Relaxed structures: La4Pt3Zn

In La4Pt3Zn, every Pt atom was replaced by Co or Ir. Each began in the structure of La4Pt3Zn, and the atoms and the lattice relaxed within its symmetry.

La4Co3Zn (Pmm2), held on the lattice of La4Pt3Zn, spin-polarized, relaxed in PBEsol (VASP):
{"group": "Pmm2", "cell": {"a": 3.968, "b": 4.507, "c": 11.097}, "sites": [["Co", "1a", 0, 0, 0.6396], ["Co", "1b", 0, 0.5, 0.5829], ["Co", "1c", 0.5, 0, 0.2073], ["La", "1a", 0, 0, 0.0363], ["La", "1b", 0, 0.5, 0.3067], ["La", "1c", 0.5, 0, 0.4849], ["La", "1d", 0.5, 0.5, 0.7494], ["Zn", "1d", 0.5, 0.5, 0.0997]]}
